Magnetic moments of Ba3CrF10 (Cmcm)

The starting structure is that of Ba3ZrF10 (Cmcm), with Zr replaced by Cr.

VASP relaxed the atoms and the lattice in PBE+U, with PBE PAW potentials (F, Cr_pv, Ba_sv_GW), a 520 eV cutoff, Gaussian smearing of 0.05 eV, U = 3.7 eV on Cr d and 3×3×4 k-points along the computed cell's own vectors. r2SCAN was run once at that geometry, with no U, from the same starting spins. Its potential for Cr has the 3p shell in the core. The spins are collinear and spin–orbit coupling is left out, so no moment has an orbital part. An atom's moment is the part within a sphere round it, so the atoms' moments needn't add up to the cell's. In a test, such moments on V to Ni lay typically 0.2 to 0.4 μB from measured ordered moments. In a test, a search of spin orders like the one below ended with antiparallel spins for three in four known antiferromagnets, and with parallel ones for seven in eight ferromagnets.

Computing times, on virtual CPUs of a shared server
Method | k-points | Work | Runs | Total CPU time
PBE+U (VASP) | 3×3×4 | 1 cell of 28 atoms, relaxed | 4 | 3.7 h
r2SCAN (VASP) | 3×3×4 | 1 cell of 28 atoms, fixed geometry | 1 | 2 h
A total includes any relaxation, mostly from another method's geometry, and further runs for band edges, spin states, other properties or references, whose cells and meshes can differ.

A machine-learned potential finds that the relaxed structure, once disturbed, distorts and gains about 46 meV per atom or more. The PBE+U formation energy is against the pure elements, each relaxed by the same method but with no U on Cr. It includes the fitted corrections of Wang et al. (2021) that the Materials Project uses: −0.462 eV for each F and −1.999 eV for each Cr. In a test on known compounds, such values lay typically 0.05 eV per atom from measured enthalpies, and over 0.18 in one case of ten. It doesn't show whether the crystal is stable against other compounds.

The crystal is orthorhombic, Cmcm (No. 63), with a = 11.044 Å, b = 13.421 Å, c = 5.958 Å. These and the sites are of the conventional cell, and the computed one has 28 atoms.

Element | Site | Position | Spin moment in PBE+U (μB) | Spin moment in r2SCAN (μB)
F | 8e | 0.1440, 0, 0 | 0.00 | 0.00
F | 16h | 0.1140, 0.2327, 0.0398 | 0.00 | 0.00
F | 8g | 0.1520, 0.3983, 1/4 | −0.04 | −0.03
F | 8f | 0, 0.6060, 0.0291 | −0.03 | −0.03
Cr | 4c | 0, 0.3256, 1/4 | 2.14 | 2.06
Ba | 8g | 0.2838, 0.1199, 1/4 | 0.00 | 0.00
Ba | 4c | 0, 0.1117, 3/4 | 0.00 | 0.00

Property | Method and value
Net spin moment of the 28-atom cell | PBE+U gives 4.00 μB, r2SCAN gives 3.99 μB
Formation energy | PBE+U gives −3.614 eV/atom
Volume | PBE+U gives 15.77 Å³ per atom

In PBE+U the state given has parallel spins, and a gap at the computed k-points. Its spins started with sizes of 4 μB on Cr. The crystal was first relaxed from a start with parallel spins, and one other pattern of signs was then tried at that geometry. The first state is the one given. The other had antiparallel spins that cancel, and lay within 1 meV per atom of Cr of it, above or below. So small a difference leaves the true order open. The relaxation kept the symmetry of the atoms and their starting spins. Any distortions of under 0.02 Å were then averaged out.